Relaxed structures from a DFT study of Ir on Si's site in Si3N4 (P63/m)

They can include metastable forms and reference structures, such as a clean host or a free molecule. Learned potentials proposed many of the starting structures, and made any amorphous part.

A periodic cell (IrN48Si35, charge +1), relaxed in DD-RSH-CAM:
84
Lattice="3.8028 -6.5866 5.8122 -7.6055 0 5.8122 -3.8028 -6.5866 -5.8122" pbc="T T T"
N -2.764 -8.779 -2.173
N -2.394 -4.577 -2.153
N -6.229 -6.401 -2.14
Si -3.987 -3.938 -2.095
N -1.029 -11.117 -0.881
Si -3.571 -9.299 -0.737
N -5.129 -8.542 -0.7
N -9.022 -6.786 -0.718
N -1.457 -6.762 -0.733
Si -6.232 -5.438 -0.699
Si -1.572 -5.027 -0.709
N -4.816 -4.431 -0.674
N -1.374 -1.963 -0.723
Ir -0.404 -10.328 0.735
N -2.624 -8.919 0.735
N -7.588 -8.772 0.737
N 0.023 -8.571 0.729
Si -5.997 -8.099 0.737
Si -8.979 -7.734 0.733
Si -1.442 -7.621 0.735
N -6.199 -6.381 0.749
N -2.411 -4.594 0.746
N -3.797 -2.199 0.731
Si -2.206 -1.526 0.737
Si -4.008 -3.912 0.76
Si -2.475 -12.07 2.214
Si -5.397 -11.67 2.17
N -3.811 -10.995 2.178
Si -3.574 -9.301 2.205
N -5.131 -8.539 2.178
N -9.022 -6.784 2.188
N -1.466 -6.768 2.207
Si -6.226 -5.426 2.191
Si 1.389 -5.41 2.182
Si -9.204 -5.054 2.198
Si -1.587 -5.031 2.202
N -7.609 -4.389 2.187
N -4.819 -4.409 2.2
N 0.008 -4.381 2.192
Si -7.377 -2.679 2.193
Si 0.22 -2.665 2.182
N -1.365 -1.961 2.194
N -1.022 -11.136 2.346
N -6.203 -11.188 3.615
Si -7.778 -10.507 3.567
N -2.767 -8.794 3.643
N -0.007 -8.802 3.611
Si -5.992 -8.093 3.632
Si 1.59 -8.119 3.633
Si -1.385 -7.752 3.646
Si -8.984 -7.738 3.631
N -6.198 -6.374 3.643
N 1.365 -6.401 3.609
N -2.421 -4.595 3.648
Si -4.008 -3.9 3.639
N -6.574 -2.175 3.641
N -3.789 -2.192 3.648
Si -5.172 -1.153 3.644
N -7.591 -8.781 3.655
Si -2.195 -1.529 3.656
Si -5.404 -11.65 5.081
N -3.808 -10.981 5.1
Si -3.576 -9.275 5.099
N -5.149 -8.535 5.084
N -1.411 -6.803 5.091
Si 1.324 -5.478 5.068
Si -6.208 -5.403 5.079
Si -1.606 -5.078 5.092
N -7.588 -4.376 5.1
N -4.81 -4.395 5.08
N -0.015 -4.408 5.094
Si -7.386 -2.658 5.093
N -6.241 -11.176 6.545
N -2.777 -8.77 6.548
Si -5.895 -8.027 6.541
Si -1.376 -7.751 6.547
N 1.396 -6.386 6.545
N -6.162 -6.34 6.535
N -2.429 -4.622 6.539
Si -4.002 -3.9 6.522
N -6.579 -2.168 6.546
N -5.156 -8.54 7.998
N -1.402 -6.801 7.996
N -4.811 -4.405 7.962

A periodic cell (IrN48Si35, net moment 1 μB), relaxed in DD-RSH-CAM:
84
Lattice="3.8028 -6.5866 5.8122 -7.6055 0 5.8122 -3.8028 -6.5866 -5.8122" pbc="T T T"
N -2.768 -8.776 -2.181
N -2.401 -4.565 -2.171
N -6.28 -6.429 -2.133
Si -4.023 -3.979 -2.148
N -1.051 -11.184 -0.873
N -1.478 -6.749 -0.75
Si -3.559 -9.31 -0.74
N -5.125 -8.549 -0.702
N -9.033 -6.778 -0.721
Si -6.247 -5.447 -0.711
Si -1.583 -5.018 -0.732
N -4.82 -4.456 -0.691
N -1.387 -1.968 -0.737
Ir -0.441 -10.241 0.736
N -2.595 -8.918 0.726
N -7.593 -8.768 0.729
N 0.084 -8.463 0.703
Si -5.998 -8.102 0.734
Si -8.986 -7.725 0.727
Si -1.395 -7.611 0.72
N -6.207 -6.385 0.746
N -2.412 -4.588 0.734
Si -4.018 -3.927 0.738
N -3.812 -2.216 0.72
Si -2.224 -1.54 0.725
Si -2.482 -12.097 2.207
Si -5.407 -11.665 2.174
N -3.819 -11.003 2.166
Si -3.563 -9.312 2.191
N -5.128 -8.542 2.17
N -9.026 -6.775 2.178
N -1.485 -6.761 2.199
Si -6.234 -5.427 2.187
Si 1.393 -5.403 2.182
Si -9.222 -5.033 2.166
Si -1.591 -5.03 2.193
N -7.607 -4.387 2.188
N -4.819 -4.421 2.188
N 0.004 -4.378 2.183
Si -7.38 -2.678 2.186
Si 0.214 -2.663 2.176
N -1.375 -1.967 2.187
N -1.043 -11.23 2.329
N -6.211 -11.18 3.617
Si -7.806 -10.522 3.611
N -2.766 -8.802 3.63
N -0.027 -8.829 3.59
Si -5.996 -8.099 3.631
Si 1.568 -8.136 3.61
Si -1.387 -7.757 3.629
Si -8.986 -7.73 3.622
N -6.201 -6.374 3.639
N 1.318 -6.423 3.586
N -2.424 -4.59 3.641
Si -4.011 -3.899 3.627
N -6.574 -2.174 3.637
N -3.797 -2.196 3.636
Si -5.176 -1.145 3.642
N -7.599 -8.783 3.652
Si -2.204 -1.538 3.654
Si -5.424 -11.628 5.098
N -3.81 -10.981 5.088
Si -3.576 -9.278 5.087
N -5.128 -8.511 5.071
N -1.426 -6.808 5.08
Si 1.324 -5.502 5.06
Si -6.202 -5.389 5.072
Si -1.61 -5.08 5.087
N -7.594 -4.372 5.091
N -4.811 -4.376 5.07
N -0.02 -4.416 5.088
Si -7.395 -2.654 5.083
N -6.222 -11.116 6.538
N -2.776 -8.777 6.54
Si -5.88 -7.99 6.527
Si -1.38 -7.753 6.539
N 1.339 -6.419 6.536
N -6.098 -6.291 6.527
N -2.438 -4.625 6.534
Si -4.01 -3.898 6.528
N -6.587 -2.163 6.538
N -5.142 -8.521 7.988
N -1.419 -6.801 7.989
N -4.814 -4.39 7.974

A periodic cell (IrN48Si35, charge -1, net moment 2 μB), relaxed in DD-RSH-CAM:
84
Lattice="3.8028 -6.5866 5.8122 -7.6055 0 5.8122 -3.8028 -6.5866 -5.8122" pbc="T T T"
N -2.769 -8.764 -2.174
N -2.386 -4.555 -2.154
N -6.309 -6.444 -2.11
Si -4.02 -3.975 -2.125
N -1.105 -11.14 -0.975
Si -3.543 -9.316 -0.726
N -5.117 -8.552 -0.693
N -9.029 -6.782 -0.718
N -1.486 -6.747 -0.738
Si -6.237 -5.445 -0.701
Si -1.576 -5.022 -0.72
N -4.808 -4.456 -0.654
N -1.38 -1.962 -0.733
N -2.6 -8.917 0.74
N -7.585 -8.764 0.72
N 0.096 -8.454 0.685
Si -5.989 -8.102 0.743
Si -8.979 -7.72 0.736
Si -1.358 -7.638 0.727
N -2.398 -4.579 0.749
N -3.802 -2.21 0.737
Si -2.215 -1.525 0.73
Ir -0.435 -10.312 0.781
N -6.2 -6.385 0.76
Si -4.005 -3.924 0.757
Si -2.47 -12.094 2.229
Si -5.405 -11.661 2.184
N -3.818 -11.006 2.176
Si -3.554 -9.313 2.196
N -5.122 -8.542 2.18
N -9.016 -6.776 2.191
N -1.49 -6.764 2.204
Si -6.225 -5.428 2.199
Si 1.413 -5.402 2.187
Si -9.215 -5.034 2.18
Si -1.578 -5.039 2.202
N -7.594 -4.387 2.203
N -4.808 -4.424 2.2
N 0.015 -4.377 2.193
Si -7.379 -2.677 2.193
Si 0.22 -2.661 2.187
N -1.369 -1.961 2.195
N -1.059 -11.254 2.44
N -6.211 -11.176 3.622
Si -7.814 -10.506 3.602
N -7.591 -8.77 3.631
N -2.762 -8.799 3.639
N -0.024 -8.826 3.626
Si -5.992 -8.101 3.644
Si 1.565 -8.138 3.608
Si -1.379 -7.758 3.633
Si -8.978 -7.727 3.636
N 1.302 -6.435 3.579
N -2.415 -4.592 3.648
Si -4.002 -3.904 3.632
N -6.568 -2.174 3.644
N -3.792 -2.204 3.638
Si -5.166 -1.146 3.648
N -6.188 -6.372 3.651
Si -2.2 -1.541 3.667
Si 1.346 -5.486 5.046
Si -5.424 -11.628 5.107
N -3.802 -10.981 5.096
Si -3.573 -9.277 5.095
N -5.12 -8.512 5.081
N -1.43 -6.809 5.089
Si -6.192 -5.391 5.085
Si -1.601 -5.082 5.095
N -7.584 -4.371 5.103
N -4.802 -4.373 5.068
N -0.022 -4.42 5.094
Si -7.392 -2.652 5.091
N -2.767 -8.78 6.549
Si -5.912 -8 6.534
Si -1.375 -7.753 6.545
N 1.355 -6.407 6.538
N -6.076 -6.287 6.532
N -2.431 -4.624 6.538
Si -4.001 -3.894 6.521
N -6.584 -2.158 6.547
N -6.207 -11.157 6.554
N -4.804 -4.376 7.949
N -5.137 -8.526 7.992
N -1.418 -6.801 7.995

A periodic cell (IrN48Si35, charge -2, net moment 1 μB), relaxed in DD-RSH-CAM:
84
Lattice="3.8028 -6.5866 5.8122 -7.6055 0 5.8122 -3.8028 -6.5866 -5.8122" pbc="T T T"
N -2.779 -8.76 -2.183
N -2.372 -4.529 -2.166
Si -4.029 -4.016 -2.18
N -6.378 -6.472 -2.1
N -1.131 -11.103 -0.954
N -1.548 -6.731 -0.761
Si -3.536 -9.327 -0.729
N -5.121 -8.56 -0.696
N -9.05 -6.775 -0.722
Si -6.249 -5.451 -0.714
Si -1.585 -5.016 -0.735
N -4.81 -4.47 -0.674
N -1.389 -1.97 -0.746
N 0.125 -8.359 0.473
N -2.614 -8.899 0.744
N -7.594 -8.757 0.702
Si -5.994 -8.102 0.741
Si -8.989 -7.709 0.73
Si -1.338 -7.64 0.692
N -2.398 -4.576 0.742
Si -4.013 -3.937 0.738
N -3.814 -2.223 0.723
Si -2.228 -1.538 0.717
N -6.204 -6.386 0.755
Ir -0.495 -10.21 0.899
Si -2.475 -12.127 2.217
Si -5.411 -11.655 2.19
N -3.816 -11.011 2.173
Si -3.556 -9.315 2.187
N -5.128 -8.543 2.178
N -9.022 -6.769 2.183
N -1.482 -6.769 2.185
Si -6.231 -5.429 2.194
Si 1.43 -5.393 2.198
Si -9.228 -5.02 2.158
Si -1.576 -5.045 2.193
N -7.593 -4.387 2.203
N -4.808 -4.434 2.19
N 0.015 -4.38 2.189
Si -7.389 -2.678 2.18
Si 0.212 -2.663 2.182
N -1.382 -1.969 2.188
N -1.014 -11.442 2.443
N -6.219 -11.168 3.627
Si -7.831 -10.487 3.641
N -7.598 -8.756 3.586
N -2.752 -8.816 3.626
N -0.032 -8.841 3.6
Si -6.002 -8.098 3.648
Si 1.557 -8.143 3.586
Si -1.379 -7.766 3.61
Si -8.987 -7.72 3.627
N 1.305 -6.438 3.58
N -2.42 -4.602 3.641
Si -4.006 -3.911 3.622
N -6.577 -2.173 3.635
N -3.803 -2.214 3.624
Si -5.171 -1.143 3.646
N -6.189 -6.364 3.651
Si -2.213 -1.551 3.665
Si -5.454 -11.608 5.132
N -3.811 -10.987 5.092
Si -3.568 -9.288 5.081
N -5.087 -8.495 5.06
N -1.443 -6.819 5.073
Si 1.364 -5.478 5.055
Si -6.188 -5.388 5.09
Si -1.604 -5.089 5.091
N -7.585 -4.372 5.103
N -4.804 -4.364 5.062
N -0.029 -4.427 5.092
Si -7.397 -2.652 5.084
N -2.766 -8.785 6.54
Si -5.911 -7.981 6.498
Si -1.379 -7.755 6.536
N 1.312 -6.434 6.523
N -6.024 -6.258 6.542
N -2.437 -4.625 6.536
Si -4.006 -3.89 6.526
N -6.591 -2.156 6.542
N -6.217 -11.118 6.564
N -5.14 -8.517 7.971
N -1.429 -6.801 7.988
N -4.8 -4.356 7.962

A periodic cell (IrN48Si35, charge -3, net moment 2 μB), relaxed in DD-RSH-CAM:
84
Lattice="3.8028 -6.5866 5.8122 -7.6055 0 5.8122 -3.8028 -6.5866 -5.8122" pbc="T T T"
N -2.786 -8.716 -2.171
Si -6.006 -8.071 -2.16
N -6.238 -6.369 -2.153
N -2.413 -4.594 -2.01
N -1.065 -10.981 -0.839
N -8.925 -6.712 -0.791
Si -3.576 -9.244 -0.709
N -5.179 -8.525 -0.705
N -1.365 -6.816 -0.668
Si -6.249 -5.389 -0.718
N -4.827 -4.388 -0.667
N -1.35 -1.932 -0.714
Si -1.568 -5.1 -0.641
N -7.673 -8.675 0.719
N -2.776 -8.74 0.736
Si -6.068 -8.061 0.738
Si -1.271 -7.849 0.75
Si -9.193 -7.53 0.742
N -10.798 -6.28 0.745
N -6.201 -6.327 0.745
N -3.772 -2.187 0.741
Si -2.189 -1.469 0.737
N 0.109 -8.796 0.757
N -2.42 -4.63 0.791
Si -4 -3.907 0.752
Si -5.393 -11.63 2.116
Si -2.389 -11.967 2.201
N -3.812 -10.958 2.158
Si -3.582 -9.247 2.175
N -5.173 -8.512 2.175
N -1.377 -6.815 2.189
Si -6.256 -5.392 2.198
Si 1.414 -5.4 2.191
Si -1.572 -5.1 2.209
N -4.829 -4.384 2.197
N 0.001 -4.387 2.211
N -7.617 -4.331 2.224
Si 0.219 -2.671 2.197
Si -7.374 -2.631 2.201
N -1.361 -1.938 2.195
N -1.06 -10.99 2.324
N -8.914 -6.713 2.274
Si -9.269 -4.967 2.275
N -6.223 -11.159 3.503
Si -7.817 -10.481 3.647
N -7.58 -8.758 3.632
N -2.782 -8.726 3.634
Si -6.003 -8.079 3.641
Si 1.595 -8.083 3.638
Si -1.351 -7.748 3.636
N 1.373 -6.374 3.625
N -6.173 -6.344 3.648
N -2.435 -4.63 3.634
Si -4.007 -3.893 3.633
N -3.781 -2.186 3.615
Si -5.144 -1.115 3.636
Si -0.209 -10.507 3.656
N 0.021 -8.779 3.687
Si -8.947 -7.717 3.662
N -6.556 -2.148 3.658
Si -5.468 -11.547 5.02
N -3.817 -10.921 5.072
Si -3.58 -9.223 5.087
N -5.131 -8.479 5.087
N -1.406 -6.782 5.088
Si -6.198 -5.404 5.105
Si 1.414 -5.38 5.077
Si -1.594 -5.051 5.084
N -7.594 -4.386 5.12
N -4.817 -4.362 5.076
N -0.018 -4.371 5.084
Si -7.383 -2.671 5.104
N -2.761 -8.743 6.547
Si -1.352 -7.735 6.534
N -6.139 -6.334 6.549
N 1.384 -6.347 6.545
N -2.453 -4.573 6.498
Si -4.042 -3.8 6.534
Ir -7.091 -11.032 6.557
Si -6.007 -8.083 6.552
N -6.555 -2.261 6.556
N -5.125 -8.483 8.014
N -1.401 -6.78 7.966
N -4.82 -4.355 7.967

A periodic cell (IrN48Si35, charge -4, net moment 1 μB), relaxed in DD-RSH-CAM:
84
Lattice="3.8028 -6.5866 5.8122 -7.6055 0 5.8122 -3.8028 -6.5866 -5.8122" pbc="T T T"
N -3.466 -6.327 -5.078
N -2.769 -8.733 -2.184
Si -5.999 -8.075 -2.15
N -6.246 -6.372 -2.148
N -2.404 -4.568 -2.003
N -1.068 -10.967 -0.851
N -8.998 -6.69 -0.78
Si -3.557 -9.247 -0.718
N -5.132 -8.505 -0.717
N -1.372 -6.819 -0.685
Si -6.245 -5.395 -0.709
N -4.819 -4.39 -0.664
N -1.355 -1.946 -0.718
Si -1.564 -5.103 -0.647
N -7.546 -8.769 0.714
N -2.757 -8.752 0.733
Si -6.048 -8.084 0.738
Si -1.266 -7.847 0.737
Si -9.625 -7.263 0.743
N -6.182 -6.332 0.746
N -3.753 -2.19 0.742
Si -2.166 -1.451 0.74
N 0.118 -8.78 0.756
N -2.41 -4.638 0.791
Si -3.988 -3.906 0.755
Si -5.379 -11.649 2.125
Si -2.387 -11.971 2.199
N -3.804 -10.959 2.164
Si -3.565 -9.251 2.178
N -5.124 -8.486 2.186
N -1.376 -6.82 2.184
Si -6.248 -5.395 2.191
Si 1.431 -5.406 2.19
Si -1.565 -5.105 2.21
N -4.816 -4.385 2.202
N 0.01 -4.398 2.207
N -7.607 -4.33 2.226
Si 0.216 -2.682 2.197
Si -7.36 -2.633 2.204
N -1.366 -1.952 2.204
N -1.065 -10.989 2.331
N -8.994 -6.689 2.265
Si -9.284 -4.928 2.261
N -6.211 -11.129 3.493
Si -7.813 -10.471 3.635
N -7.571 -8.744 3.629
N -2.761 -8.736 3.638
Si -5.989 -8.077 3.632
Si 1.603 -8.087 3.638
Si -1.339 -7.755 3.632
Si -8.947 -7.714 3.628
N 1.38 -6.378 3.627
N -6.179 -6.344 3.643
N -2.421 -4.636 3.637
Si -3.996 -3.894 3.646
N -3.776 -2.187 3.626
Si -0.205 -10.507 3.654
N 0.031 -8.781 3.675
N -6.55 -2.163 3.668
Si -5.143 -1.12 3.673
Si -5.482 -11.508 5.03
N -3.808 -10.918 5.075
Si -3.565 -9.224 5.089
N -5.109 -8.463 5.081
N -1.387 -6.801 5.083
Si -6.183 -5.409 5.105
Si 1.425 -5.382 5.083
Si -1.573 -5.073 5.085
N -7.586 -4.398 5.126
N -4.798 -4.387 5.079
N -0.007 -4.373 5.075
Si -7.389 -2.684 5.106
Si -5.99 -8.093 6.549
Si -1.329 -7.736 6.547
N -6.131 -6.341 6.547
N 1.312 -6.346 6.547
N -2.429 -4.662 6.499
Si -3.987 -3.815 6.535
Ir -7.087 -10.996 6.554
N -2.745 -8.742 6.552
N -6.576 -2.253 6.556
N -5.106 -8.473 8.017
N -1.391 -6.797 7.993
N -4.804 -4.374 7.961

A periodic cell (IrN48Si35, charge -5), relaxed in DD-RSH-CAM:
84
Lattice="3.8028 -6.5866 5.8122 -7.6055 0 5.8122 -3.8028 -6.5866 -5.8122" pbc="T T T"
N -3.69 -6.384 -5.066
N -2.755 -8.734 -2.196
Si -5.993 -8.078 -2.145
N -6.236 -6.372 -2.15
N -2.409 -4.576 -2.009
N -1.086 -10.93 -0.852
Si -3.535 -9.25 -0.729
N -5.097 -8.489 -0.724
N -1.369 -6.818 -0.702
N -9.011 -6.688 -0.748
Si -6.246 -5.394 -0.709
Si -1.565 -5.104 -0.656
N -4.818 -4.381 -0.667
N -1.368 -1.972 -0.726
N -7.455 -8.837 0.714
N -2.745 -8.755 0.73
Si -6.014 -8.092 0.738
Si -1.26 -7.84 0.724
Si -9.872 -7.152 0.744
N -6.164 -6.334 0.745
N -3.729 -2.185 0.745
Si -2.121 -1.416 0.741
N 0.126 -8.758 0.751
N -2.41 -4.648 0.789
Si -3.98 -3.896 0.752
Si -5.373 -11.666 2.136
Si -2.38 -11.972 2.194
N -3.804 -10.96 2.17
Si -3.544 -9.258 2.181
N -5.088 -8.468 2.194
N -1.374 -6.818 2.181
N -8.999 -6.685 2.229
Si -6.253 -5.394 2.186
Si -1.56 -5.102 2.209
Si -9.307 -4.94 2.241
N -4.814 -4.379 2.203
N 0.015 -4.397 2.208
N -7.614 -4.33 2.22
Si 0.217 -2.673 2.191
Si -7.354 -2.635 2.206
N -1.381 -1.982 2.213
N -1.091 -10.948 2.326
N -6.209 -11.131 3.496
Si -7.806 -10.463 3.642
Si -0.203 -10.505 3.64
N -7.56 -8.735 3.622
N -2.749 -8.739 3.645
Si -5.977 -8.073 3.628
Si 1.608 -8.088 3.638
Si -1.33 -7.758 3.629
Si -8.942 -7.702 3.59
N 1.388 -6.378 3.63
N -6.177 -6.34 3.642
N -2.418 -4.643 3.641
N -3.774 -2.185 3.643
N 0.037 -8.78 3.665
Si -3.993 -3.891 3.651
N -6.546 -2.172 3.672
Si -5.145 -1.117 3.712
Si -5.505 -11.52 5.05
N -3.813 -10.92 5.081
Si -3.558 -9.227 5.094
N -5.097 -8.453 5.082
N -1.375 -6.812 5.079
Si -6.182 -5.406 5.104
Si 1.437 -5.38 5.088
Si -1.562 -5.088 5.086
N -7.586 -4.398 5.122
N -4.788 -4.399 5.082
N -0.002 -4.373 5.069
Si -7.39 -2.678 5.11
Si -5.982 -8.087 6.548
N -6.126 -6.335 6.549
N 1.24 -6.337 6.546
N -2.421 -4.725 6.503
Si -3.956 -3.845 6.54
Ir -7.1 -10.982 6.555
N -2.731 -8.742 6.555
Si -1.303 -7.736 6.558
N -6.578 -2.258 6.554
N -5.095 -8.463 8.015
N -1.384 -6.81 8.017
Si -6.167 -5.402 8.006
N -4.792 -4.384 7.965

A periodic cell (IrN48Si35, charge -1), relaxed in DD-RSH-CAM:
84
Lattice="3.8028 -6.5866 5.8122 -7.6055 0 5.8122 -3.8028 -6.5866 -5.8122" pbc="T T T"
N -2.767 -8.779 -2.182
N -2.395 -4.553 -2.179
Si -4.042 -4.015 -2.196
N -6.318 -6.453 -2.12
N -1.045 -11.252 -0.853
N -1.501 -6.741 -0.76
Si -3.545 -9.322 -0.735
N -5.118 -8.56 -0.699
N -9.038 -6.776 -0.718
Si -6.25 -5.457 -0.716
Si -1.586 -5.016 -0.744
N -4.814 -4.48 -0.702
N -1.391 -1.977 -0.743
Ir -0.476 -10.154 0.749
N -2.581 -8.914 0.725
N -7.591 -8.767 0.727
N 0.132 -8.366 0.667
Si -5.994 -8.108 0.737
Si -8.986 -7.721 0.728
Si -1.362 -7.607 0.712
N -2.407 -4.585 0.731
Si -4.02 -3.944 0.725
N -3.818 -2.234 0.718
Si -2.232 -1.557 0.722
N -6.205 -6.391 0.75
Si -9.233 -5.02 2.148
Si -2.474 -12.125 2.203
Si -5.406 -11.664 2.185
N -3.813 -11.015 2.165
Si -3.551 -9.324 2.186
N -5.121 -8.548 2.171
N -9.026 -6.772 2.177
N -1.5 -6.76 2.198
Si -6.234 -5.432 2.19
Si 1.411 -5.4 2.192
Si -1.588 -5.035 2.191
N -7.601 -4.39 2.195
N -4.811 -4.434 2.185
N 0.009 -4.383 2.181
Si -7.377 -2.683 2.185
Si 0.215 -2.669 2.177
N -1.377 -1.976 2.188
N -1.029 -11.335 2.317
N -6.207 -11.172 3.625
N -0.036 -8.851 3.585
N -7.599 -8.783 3.648
N -2.757 -8.814 3.625
Si 1.557 -8.152 3.596
Si -5.995 -8.107 3.638
Si -1.381 -7.766 3.62
Si -8.983 -7.729 3.621
N -6.194 -6.376 3.645
N 1.288 -6.443 3.575
N -2.419 -4.591 3.643
Si -4.007 -3.902 3.623
N -6.569 -2.179 3.639
N -3.798 -2.203 3.63
Si -5.173 -1.143 3.647
Si -7.819 -10.533 3.668
Si -2.205 -1.548 3.659
Si -5.436 -11.614 5.12
N -3.806 -10.987 5.086
Si -3.568 -9.287 5.084
N -5.103 -8.499 5.066
N -1.435 -6.816 5.076
Si 1.338 -5.525 5.065
Si -6.188 -5.382 5.076
Si -1.604 -5.085 5.09
N -7.59 -4.375 5.092
N -4.803 -4.362 5.069
N -0.014 -4.427 5.089
Si -7.396 -2.656 5.082
N -6.212 -11.081 6.54
N -2.768 -8.786 6.539
Si -5.859 -7.963 6.52
Si -1.376 -7.757 6.538
N 1.294 -6.453 6.534
N -6.022 -6.255 6.531
N -2.436 -4.629 6.538
Si -4.008 -3.899 6.543
N -6.588 -2.165 6.539
N -5.126 -8.511 7.986
N -1.429 -6.806 7.99
N -4.804 -4.377 7.997

A periodic cell (IrN48Si35, charge -3), relaxed in DD-RSH-CAM:
84
Lattice="3.8028 -6.5866 5.8122 -7.6055 0 5.8122 -3.8028 -6.5866 -5.8122" pbc="T T T"
N -3.132 -6.313 -4.752
N -2.785 -8.712 -2.173
N -6.25 -6.374 -2.153
N -2.407 -4.583 -2.02
N -1.031 -10.992 -0.833
N -8.96 -6.713 -0.809
Si -3.584 -9.234 -0.712
N -5.186 -8.525 -0.707
N -1.365 -6.817 -0.66
Si -6.249 -5.39 -0.722
N -4.827 -4.388 -0.671
N -1.352 -1.928 -0.718
Si -1.567 -5.099 -0.644
N 0.101 -8.816 0.748
N -7.683 -8.66 0.718
N -2.78 -8.738 0.733
Si -6.079 -8.06 0.735
N -6.199 -6.325 0.74
Si -3.999 -3.904 0.748
N -3.776 -2.184 0.733
Si -2.191 -1.469 0.737
Si -1.271 -7.854 0.754
Si -9.246 -7.462 0.753
N -2.418 -4.627 0.784
Si -5.391 -11.628 2.105
Si -2.387 -11.973 2.201
N -3.81 -10.96 2.151
Si -3.586 -9.249 2.17
N -5.175 -8.511 2.17
N -1.375 -6.813 2.186
Si -6.246 -5.394 2.193
Si 1.412 -5.397 2.184
Si -1.569 -5.095 2.204
N -4.823 -4.385 2.194
N 0.003 -4.379 2.202
N -7.604 -4.326 2.217
Si 0.212 -2.656 2.19
Si -7.376 -2.624 2.192
N -1.382 -1.959 2.197
N -1.06 -11.002 2.327
N -8.857 -6.706 2.31
Si -9.233 -4.973 2.293
N -6.217 -11.149 3.489
Si -7.807 -10.479 3.63
N -7.574 -8.761 3.638
N -2.785 -8.727 3.63
Si -6 -8.078 3.636
Si 1.593 -8.08 3.635
Si -1.356 -7.745 3.633
N 1.384 -6.365 3.624
N -6.164 -6.342 3.645
N -2.431 -4.627 3.629
Si -4.005 -3.892 3.631
N -3.789 -2.187 3.611
N -6.563 -2.148 3.648
Si -2.212 -1.488 3.649
Si -5.151 -1.117 3.628
Si -0.214 -10.506 3.652
N 0.018 -8.775 3.68
Si -8.94 -7.724 3.677
Si -5.471 -11.56 5.003
N -3.821 -10.925 5.069
Si -3.585 -9.227 5.082
N -5.134 -8.483 5.082
N -1.407 -6.779 5.083
Si -6.194 -5.405 5.103
Si 1.419 -5.378 5.081
Si -1.59 -5.046 5.077
N -7.592 -4.388 5.116
N -4.816 -4.36 5.074
N -0.009 -4.365 5.078
Si -7.385 -2.67 5.097
Ir -7.104 -11.13 6.531
N -2.765 -8.741 6.539
Si -6.016 -8.094 6.544
Si -1.355 -7.732 6.528
N -6.142 -6.34 6.546
N 1.379 -6.347 6.541
N -2.449 -4.564 6.489
Si -4.041 -3.783 6.528
N -6.572 -2.236 6.545
N -5.134 -8.49 8.008
N -1.407 -6.779 7.959
N -4.822 -4.35 7.96

A periodic cell (IrN48Si35, charge -2, net moment 3 μB), relaxed in DD-RSH-CAM:
84
Lattice="3.8028 -6.5866 5.8122 -7.6055 0 5.8122 -3.8028 -6.5866 -5.8122" pbc="T T T"
N -2.802 -8.746 -2.173
N -2.372 -4.567 -2.176
N -6.309 -6.442 -2.136
Si -4.006 -3.968 -2.142
N -1.135 -11.149 -1.018
Si -3.593 -9.278 -0.721
N -5.183 -8.564 -0.719
N -8.99 -6.815 -0.748
N -1.481 -6.748 -0.743
Si -6.199 -5.442 -0.729
Si -1.573 -5.032 -0.733
N -4.769 -4.467 -0.656
N -1.388 -1.954 -0.743
Ir -0.35 -10.392 0.724
N -7.602 -8.773 0.71
N -2.811 -8.727 0.729
N 0.039 -8.425 0.744
Si -6.014 -8.101 0.734
Si -8.982 -7.719 0.729
Si -1.418 -7.655 0.733
N -6.193 -6.382 0.742
N -2.38 -4.573 0.742
N -3.805 -2.209 0.73
Si -2.223 -1.51 0.718
Si -3.984 -3.926 0.75
Si -2.472 -12.054 2.213
Si -5.408 -11.661 2.172
N -3.836 -10.984 2.15
Si -3.598 -9.276 2.179
N -5.187 -8.556 2.188
N -8.98 -6.813 2.207
N -1.505 -6.75 2.21
Si -6.201 -5.436 2.191
Si 1.413 -5.4 2.182
Si -9.156 -5.073 2.172
Si -1.572 -5.039 2.198
N -7.551 -4.39 2.228
N -4.785 -4.439 2.189
N 0.018 -4.368 2.188
Si -7.391 -2.68 2.182
Si 0.21 -2.653 2.183
N -1.382 -1.961 2.179
N -1.112 -11.179 2.464
N -6.2 -11.204 3.621
Si -7.805 -10.527 3.605
N -7.604 -8.79 3.644
N -2.799 -8.757 3.626
N -0.03 -8.819 3.648
Si 1.55 -8.133 3.596
Si -1.389 -7.753 3.621
N -6.182 -6.377 3.648
N 1.279 -6.433 3.57
N -2.413 -4.588 3.644
Si -3.996 -3.911 3.621
N -6.585 -2.166 3.633
N -3.805 -2.215 3.603
Si -2.225 -1.537 3.643
Si -5.172 -1.161 3.625
Si -6.019 -8.111 3.655
Si -8.985 -7.749 3.653
N -3.751 -10.98 5.04
Si 1.327 -5.469 5.038
Si -5.354 -11.664 5.091
Si -3.589 -9.273 5.078
N -5.152 -8.534 5.09
N -1.432 -6.806 5.083
Si -6.196 -5.395 5.081
Si -1.604 -5.078 5.09
N -7.583 -4.366 5.101
N -4.807 -4.374 5.053
N -0.039 -4.398 5.092
Si -7.402 -2.646 5.083
N -6.04 -11.275 6.537
N -2.78 -8.777 6.537
Si -5.975 -8.014 6.537
Si -1.382 -7.756 6.533
N 1.343 -6.396 6.531
N -6.07 -6.284 6.528
N -2.443 -4.632 6.528
Si -4.007 -3.899 6.51
N -6.595 -2.144 6.539
N -4.797 -4.381 7.938
N -5.152 -8.534 7.985
N -1.419 -6.804 7.979
